Relaxed structures: PtSe2

The amount of Mg in PtSe2 was varied, by putting it in place of one Pt atom in cells of 54, 27 and 18 atoms. In each cell the atoms and the lattice relaxed.

PtSe2 (P-3m1), relaxed in HSE06+D3(BJ) (our DFT code) (doubtful: it relaxed to a cell whose proportions differ from the given one's by over 8%):
{"group": "P-3m1", "cell": {"a": 3.719, "c": 4.77}, "sites": [["Pt", "1a", 0, 0, 0], ["Se", "2d", "1/3", "2/3", 0.2648]]}

PtSe2 (P-3m1), relaxed in rev-vdW-DF2 (CP2K):
{"group": "P-3m1", "cell": {"a": 3.788, "c": 5.093}, "sites": [["Pt", "1a", 0, 0, 0], ["Se", "2d", "1/3", "2/3", 0.257]]}

Mg substituting for Pt in PtSe2 (P-3m1), 5.56% Mg, relaxed in r2SCAN+D3(BJ) (our DFT code):
{"group": "R-3m", "cell": {"a": 11.223, "c": 30.7}, "sites": [["Mg", "3a", 0, 0, 0], ["Pt", "3b", 0, 0, 0.5], ["Pt", "6c", 0, 0, 0.1644], ["Pt", "6c", 0, 0, 0.3327], ["Pt", "18f", 0, 0.3344, 0], ["Pt", "18g", 0, 0.333, 0.5], ["Se", "18h", 0.1003, 0.5502, 0.6224], ["Se", "18h", 0.1095, 0.5548, 0.7902], ["Se", "18h", 0.1098, 0.2195, 0.7924], ["Se", "18h", 0.1108, 0.5554, 0.1248], ["Se", "18h", 0.111, 0.2221, 0.6253], ["Se", "18h", 0.1111, 0.5555, 0.9575]]}

Mg substituting for Pt in PtSe2 (P-3m1), 5.56% Mg, relaxed in rVV10 (our DFT code):
{"group": "R-3m", "cell": {"a": 11.483, "c": 30.888}, "sites": [["Mg", "3a", 0, 0, 0], ["Pt", "3b", 0, 0, 0.5], ["Pt", "6c", 0, 0, 0.1647], ["Pt", "6c", 0, 0, 0.3328], ["Pt", "18f", 0, 0.3343, 0], ["Pt", "18g", 0, 0.333, 0.5], ["Se", "18h", 0.101, 0.5505, 0.622], ["Se", "18h", 0.1099, 0.555, 0.7897], ["Se", "18h", 0.11, 0.22, 0.7917], ["Se", "18h", 0.1108, 0.5554, 0.1241], ["Se", "18h", 0.1111, 0.2222, 0.2903], ["Se", "18h", 0.1111, 0.2222, 0.6245]]}

Mg substituting for Pt in PtSe2 (P-3m1), 5.56% Mg, relaxed in HSE06+D3(BJ) (our DFT code):
{"group": "R-3m", "cell": {"a": 11.147, "c": 28.841}, "sites": [["Mg", "3a", 0, 0, 0], ["Pt", "3b", 0, 0, 0.5], ["Pt", "6c", 0, 0, 0.1641], ["Pt", "6c", 0, 0, 0.3326], ["Pt", "18f", 0, 0.3344, 0], ["Pt", "18g", 0, 0.3329, 0.5], ["Se", "18h", 0.1018, 0.5509, 0.6208], ["Se", "18h", 0.1095, 0.2191, 0.7907], ["Se", "18h", 0.1096, 0.5548, 0.7882], ["Se", "18h", 0.1108, 0.5554, 0.1229], ["Se", "18h", 0.111, 0.222, 0.2888], ["Se", "18h", 0.111, 0.222, 0.6234]]}

Mg substituting for Pt in PtSe2 (P-3m1), 11.1% Mg, relaxed in r2SCAN+D3(BJ) (our DFT code):
{"group": "R-3m", "cell": {"a": 11.235, "c": 15.64}, "sites": [["Mg", "3a", 0, 0, 0], ["Pt", "6c", 0, 0, 0.3324], ["Pt", "18f", 0, 0.3351, 0], ["Se", "18h", 0.1008, 0.5504, 0.5822], ["Se", "18h", 0.1109, 0.2218, 0.5849], ["Se", "18h", 0.1109, 0.2219, 0.2499]]}

Mg substituting for Pt in PtSe2 (P-3m1), 11.1% Mg, relaxed in rVV10 (our DFT code):
{"group": "R-3m", "cell": {"a": 11.498, "c": 15.643}, "sites": [["Mg", "3a", 0, 0, 0], ["Pt", "6c", 0, 0, 0.3326], ["Pt", "18f", 0, 0.335, 0], ["Se", "18h", 0.1017, 0.5509, 0.5809], ["Se", "18h", 0.1109, 0.2218, 0.583], ["Se", "18h", 0.1109, 0.2218, 0.2483]]}

Mg substituting for Pt in PtSe2 (P-3m1), 11.1% Mg, relaxed in HSE06+D3(BJ) (our DFT code):
{"group": "R-3m", "cell": {"a": 11.164, "c": 14.62}, "sites": [["Mg", "3a", 0, 0, 0], ["Pt", "6c", 0, 0, 0.3326], ["Pt", "18f", 0, 0.3352, 0], ["Se", "18h", 0.1027, 0.5514, 0.579], ["Se", "18h", 0.1107, 0.2215, 0.2455], ["Se", "18h", 0.1109, 0.2219, 0.5805]]}

Mg substituting for Pt in PtSe2 (P-3m1), 16.7% Mg, relaxed in r2SCAN+D3(BJ) (our DFT code):
{"group": "P-31m", "cell": {"a": 6.506, "c": 10.138}, "sites": [["Mg", "1a", 0, 0, 0], ["Pt", "1b", 0, 0, 0.5], ["Pt", "2c", "1/3", "2/3", 0], ["Pt", "2d", "1/3", "2/3", 0.5], ["Se", "6k", 0, 0.3324, 0.6258], ["Se", "6k", 0, 0.3505, 0.133]]}

Mg substituting for Pt in PtSe2 (P-3m1), 16.7% Mg, relaxed in rVV10 (our DFT code):
{"group": "P-31m", "cell": {"a": 6.651, "c": 10.279}, "sites": [["Mg", "1a", 0, 0, 0], ["Pt", "1b", 0, 0, 0.5], ["Pt", "2c", "1/3", "2/3", 0], ["Pt", "2d", "1/3", "2/3", 0.5], ["Se", "6k", 0, 0.3325, 0.6269], ["Se", "6k", 0, 0.3498, 0.1337]]}

Mg substituting for Pt in PtSe2 (P-3m1), 16.7% Mg, relaxed in LDA (GPAW):
{"group": "P-31m", "cell": {"a": 6.481, "c": 9.665}, "sites": [["Mg", "1a", 0, 0, 0], ["Pt", "1b", 0, 0, 0.5], ["Pt", "2c", "1/3", "2/3", 0], ["Pt", "2d", "1/3", "2/3", 0.5], ["Se", "6k", 0, 0.3318, 0.6297], ["Se", "6k", 0, 0.3502, 0.1375]]}

Mg substituting for Pt in PtSe2 (P-3m1), 16.7% Mg, relaxed in r2SCAN+rVV10 (VASP):
{"group": "P-31m", "cell": {"a": 6.518, "c": 10.181}, "sites": [["Mg", "1a", 0, 0, 0], ["Pt", "1b", 0, 0, 0.5], ["Pt", "2c", "1/3", "2/3", 0], ["Pt", "2d", "1/3", "2/3", 0.5], ["Se", "6k", 0, 0.3324, 0.6255], ["Se", "6k", 0, 0.3507, 0.1327]]}

Mg substituting for Pt in PtSe2 (P-3m1), 16.7% Mg, relaxed in HSE06+D3(BJ) (our DFT code):
{"group": "P-31m", "cell": {"a": 6.451, "c": 9.658}, "sites": [["Mg", "1a", 0, 0, 0], ["Pt", "1b", 0, 0, 0.5], ["Pt", "2c", "1/3", "2/3", 0], ["Pt", "2d", "1/3", "2/3", 0.5], ["Se", "6k", 0, 0.3319, 0.6298], ["Se", "6k", 0, 0.3489, 0.1373]]}
